Tetragonal Sc5AuCu4 from first principles

The starting structure is a calculated one from the Alexandria database (agm003642771).

Our DFT code relaxed the cell in r2SCAN, with our DFT code's soft PAW datasets, plane waves to 500 eV, Gaussian smearing of 0.1 eV. That geometry also served for the hybrid HSE06 (our DFT code). A copy was also relaxed with PBEsol (our DFT code) and the machine-learned potential PET-OMAD-S.

Computing times, on virtual CPUs of a shared AMD EPYC server
Method | k-points | One run
r2SCAN (our DFT code) | 11×11×2 | 76 s on 1 CPU
r2SCAN (VASP) | 11×11×2 | not given
PBEsol (our DFT code) | 11×11×2 | 53 s on 1 CPU
SCAN+rVV10 (VASP) | 11×11×2 | not given
r2SCAN+D3(BJ) (our DFT code) | 11×11×2 | 32 s on 1 CPU
HSE06 (our DFT code) | 10×10×2 | 51 s on 8 CPUs
PET-OMAD-S | n/a | under 1 s on 1 CPU
One run is the wall time to compute the 10-atom cell from scratch, at fixed geometry with those k-points, plus any analysis of its bands, orbitals and charges, which differs between methods.

HSE06 tends to make a metal's bands too wide and its moments too large, so a GGA is often nearer to measurement. The density of states is a broadened average over interpolated bands, and can be 20% or more from the value at the Fermi level itself.

Property | r2SCAN | HSE06 | PBEsol | PET-OMAD-S
Formation energy (eV/atom) | −0.402 | n/a | −0.378 | −0.382
Volume per atom (Å³) | 17.45 | n/a | 17.02 | 17.00
Bulk modulus (GPa) | n/a | n/a | 101 | 94
Density of states at E_F (states/eV per atom) | 0.67 | 0.55 | 0.73 | n/a
Shear modulus (GPa) | n/a | n/a | 44 | 41
Debye temperature from elasticity (K) | n/a | n/a | 334 | 323
Highest phonon at Γ (cm⁻¹) | n/a | n/a | 249 | 236

It has no band gap in r2SCAN. It has none in HSE06 either.

At 0 K, PBEsol finds no imaginary vibration at the zone centre.

The crystal is tetragonal (P4/mmm). Its primitive cell in POSCAR format:
Sc5AuCu4
1.0
3.258 0 0
0 3.258 0
0 0 16.4438
Sc Cu Au
5 4 1
Direct
0 0 0
0 0 0.1962
0 0 0.8038
0 0 0.3924
0 0 0.6076
0.5 0.5 0.0977
0.5 0.5 0.9023
0.5 0.5 0.2941
0.5 0.5 0.7059
0.5 0.5 0.5